Relaxed structures: PtTe

The crystal structure of PtTe was changed from R-3m to P63/mmc or rocksalt. The composition was held, and the atoms and the lattice relaxed within each structure's symmetry.

PtTe (P63/mmc), relaxed in PBE+D3(BJ) (GPAW):
{"group": "P6_3/mmc", "cell": {"a": 4.207, "c": 5.579}, "sites": [["Pt", "2a", 0, 0, 0], ["Te", "2c", "1/3", "2/3", 0.25]]}

PtTe (Fm-3m), relaxed in PBE+D3(BJ) (GPAW):
{"group": "Fm-3m", "cell": {"a": 5.505}, "sites": [["Pt", "4a", 0, 0, 0], ["Te", "4b", 0, 0, 0.5]]}
